Relaxed structures: In3P2As

The amount of Zn in In3P2As was varied, by putting it in place of one In atom (next to 1 As and 3 P) in cells of 24 and 12 atoms. In each cell the atoms and the lattice relaxed.

Zn substituting for In (next to 1 As and 3 P) in In3P2As (P3m1), 8.33% Zn, relaxed in PBEsol (GPAW):
{"group": "P3m1", "cell": {"a": 8.31, "c": 10.266}, "sites": [["As", "1a", 0, 0, 0.2292], ["As", "3d", 0.5006, 0.0011, 0.2467], ["In", "1b", "1/3", "2/3", 0.3436], ["In", "1c", "2/3", "1/3", 0.6662], ["In", "3d", 0.0048, 0.5024, 0.9898], ["In", "3d", 0.1663, 0.3326, 0.6738], ["In", "3d", 0.3251, 0.1625, 0.3403], ["P", "1b", "1/3", "2/3", 0.59], ["P", "1c", "2/3", "1/3", 0.9137], ["P", "3d", 0.1585, 0.3171, 0.9198], ["P", "3d", 0.3314, 0.1657, 0.5861], ["Zn", "1a", 0, 0, 0.9876]]}

Zn substituting for In (next to 1 As and 3 P) in In3P2As (P3m1), 16.7% Zn, relaxed in PBEsol (GPAW):
12
Lattice="2.069 -3.5836 0 -4.1379 0 0 0 0 -20.2756" pbc="T T T"
In 0 0 -20.224
P -2.069 -1.195 -19.372
In -2.069 -1.195 -16.82
P 0 -2.389 -15.974
In 0 -2.389 -13.424
As 0 0 -12.412
Zn 0 0 -9.91
P -2.069 -1.195 -9.506
In -2.069 -1.195 -6.987
P 0 -2.389 -6.088
In 0 -2.389 -3.573
As 0 0 -2.57
